Relaxed structures: ZrPt2S3Se3

In ZrPt2S3Se3, every Pt atom was replaced by Ti, V or Sn. Each began in the structure of ZrPt2S3Se3, and the atoms and the lattice relaxed within its symmetry.

ZrTi2S3Se3 (P3m1), relaxed in r2SCAN+D3(BJ):
{"group": "P3m1", "cell": {"a": 3.56, "c": 17.705}, "sites": [["S", "1b", "1/3", "2/3", 0.4058], ["S", "1c", "2/3", "1/3", 0.2541], ["S", "1c", "2/3", "1/3", 0.9264], ["Se", "1b", "1/3", "2/3", 0.0872], ["Se", "1b", "1/3", "2/3", 0.7599], ["Se", "1c", "2/3", "1/3", 0.5716], ["Ti", "1a", 0, 0, 0.3298], ["Ti", "1a", 0, 0, 0.9995], ["Zr", "1a", 0, 0, 0.6657]]}

ZrTi2S3Se3 (P3m1), relaxed in rVV10:
{"group": "P3m1", "cell": {"a": 3.593, "c": 17.793}, "sites": [["S", "1b", "1/3", "2/3", 0.4066], ["S", "1c", "2/3", "1/3", 0.2534], ["S", "1c", "2/3", "1/3", 0.9258], ["Se", "1b", "1/3", "2/3", 0.0889], ["Se", "1b", "1/3", "2/3", 0.7612], ["Se", "1c", "2/3", "1/3", 0.5699], ["Ti", "1a", 0, 0, 0.3298], ["Ti", "1a", 0, 0, 0.9991], ["Zr", "1a", 0, 0, 0.6654]]}

ZrTi2S3Se3 (P3m1), relaxed in HSE06+D3(BJ):
{"group": "P3m1", "cell": {"a": 3.5, "c": 17.08}, "sites": [["S", "1b", "1/3", "2/3", 0.4089], ["S", "1c", "2/3", "1/3", 0.2512], ["S", "1c", "2/3", "1/3", 0.923], ["Se", "1b", "1/3", "2/3", 0.09], ["Se", "1b", "1/3", "2/3", 0.7639], ["Se", "1c", "2/3", "1/3", 0.5678], ["Ti", "1a", 0, 0, 0.33], ["Ti", "1a", 0, 0, 0.9995], ["Zr", "1a", 0, 0, 0.6658]]}

ZrV2S3Se3 (P3m1), spin-polarized, relaxed in rVV10:
{"group": "P3m1", "cell": {"a": 3.513, "c": 17.618}, "sites": [["S", "1b", "1/3", "2/3", 0.4046], ["S", "1c", "2/3", "1/3", 0.2517], ["S", "1c", "2/3", "1/3", 0.928], ["Se", "1b", "1/3", "2/3", 0.0908], ["Se", "1b", "1/3", "2/3", 0.7646], ["Se", "1c", "2/3", "1/3", 0.5662], ["V", "1a", 0, 0, 0.0009], ["V", "1a", 0, 0, 0.328], ["Zr", "1a", 0, 0, 0.6652]]}

ZrV2S3Se3 (P3m1), spin-polarized, relaxed in HSE06+D3(BJ):
{"group": "P3m1", "cell": {"a": 3.444, "c": 16.863}, "sites": [["S", "1b", "1/3", "2/3", 0.4071], ["S", "1c", "2/3", "1/3", 0.2508], ["S", "1c", "2/3", "1/3", 0.9244], ["Se", "1b", "1/3", "2/3", 0.0904], ["Se", "1b", "1/3", "2/3", 0.7666], ["Se", "1c", "2/3", "1/3", 0.5652], ["V", "1a", 0, 0, 0.0007], ["V", "1a", 0, 0, 0.3289], ["Zr", "1a", 0, 0, 0.6659]]}

ZrSn2S3Se3 (P3m1), relaxed in r2SCAN+D3(BJ):
{"group": "P3m1", "cell": {"a": 3.73, "c": 18.147}, "sites": [["S", "1b", "1/3", "2/3", 0.4132], ["S", "1c", "2/3", "1/3", 0.2547], ["S", "1c", "2/3", "1/3", 0.9178], ["Se", "1b", "1/3", "2/3", 0.0855], ["Se", "1b", "1/3", "2/3", 0.7534], ["Se", "1c", "2/3", "1/3", 0.578], ["Sn", "1a", 0, 0, 0.3341], ["Sn", "1a", 0, 0, 0.9976], ["Zr", "1a", 0, 0, 0.6658]]}

ZrSn2S3Se3 (P3m1), relaxed in rVV10:
{"group": "P3m1", "cell": {"a": 3.801, "c": 17.918}, "sites": [["S", "1b", "1/3", "2/3", 0.4154], ["S", "1c", "2/3", "1/3", 0.251], ["S", "1c", "2/3", "1/3", 0.9155], ["Se", "1b", "1/3", "2/3", 0.0898], ["Se", "1b", "1/3", "2/3", 0.7552], ["Se", "1c", "2/3", "1/3", 0.5758], ["Sn", "1a", 0, 0, 0.3333], ["Sn", "1a", 0, 0, 0.9983], ["Zr", "1a", 0, 0, 0.6656]]}

ZrSn2S3Se3 (P3m1), relaxed in HSE06+D3(BJ):
{"group": "P3m1", "cell": {"a": 3.684, "c": 17.462}, "sites": [["S", "1b", "1/3", "2/3", 0.4158], ["S", "1c", "2/3", "1/3", 0.2522], ["S", "1c", "2/3", "1/3", 0.915], ["Se", "1b", "1/3", "2/3", 0.0883], ["Se", "1b", "1/3", "2/3", 0.757], ["Se", "1c", "2/3", "1/3", 0.5744], ["Sn", "1a", 0, 0, 0.3341], ["Sn", "1a", 0, 0, 0.9973], ["Zr", "1a", 0, 0, 0.6658]]}

ZrSn2S3Se3 (P3m1), held on the lattice of ZrPt2S3Se3, relaxed in r2SCAN+D3(BJ):
{"group": "P3m1", "cell": {"a": 3.647, "c": 16.402}, "sites": [["S", "1b", "1/3", "2/3", 0.4195], ["S", "1c", "2/3", "1/3", 0.2452], ["S", "1c", "2/3", "1/3", 0.9114], ["Se", "1b", "1/3", "2/3", 0.0956], ["Se", "1b", "1/3", "2/3", 0.7625], ["Se", "1c", "2/3", "1/3", 0.5686], ["Sn", "1a", 0, 0, 0.3326], ["Sn", "1a", 0, 0, 0.9989], ["Zr", "1a", 0, 0, 0.6656]]}

ZrSn2S3Se3 (P3m1), held on the lattice of ZrPt2S3Se3, relaxed in rVV10:
{"group": "P3m1", "cell": {"a": 3.712, "c": 16.346}, "sites": [["S", "1b", "1/3", "2/3", 0.4209], ["S", "1c", "2/3", "1/3", 0.2425], ["S", "1c", "2/3", "1/3", 0.9099], ["Se", "1b", "1/3", "2/3", 0.0987], ["Se", "1b", "1/3", "2/3", 0.7636], ["Se", "1c", "2/3", "1/3", 0.5673], ["Sn", "1a", 0, 0, 0.3321], ["Sn", "1a", 0, 0, 0.9994], ["Zr", "1a", 0, 0, 0.6655]]}

ZrSn2S3Se3 (P3m1), held on the lattice of ZrPt2S3Se3, relaxed in HSE06+D3(BJ):
{"group": "P3m1", "cell": {"a": 3.609, "c": 15.495}, "sites": [["S", "1b", "1/3", "2/3", 0.4217], ["S", "1c", "2/3", "1/3", 0.2412], ["S", "1c", "2/3", "1/3", 0.9091], ["Se", "1b", "1/3", "2/3", 0.1001], ["Se", "1b", "1/3", "2/3", 0.7668], ["Se", "1c", "2/3", "1/3", 0.5642], ["Sn", "1a", 0, 0, 0.3318], ["Sn", "1a", 0, 0, 0.9996], ["Zr", "1a", 0, 0, 0.6655]]}
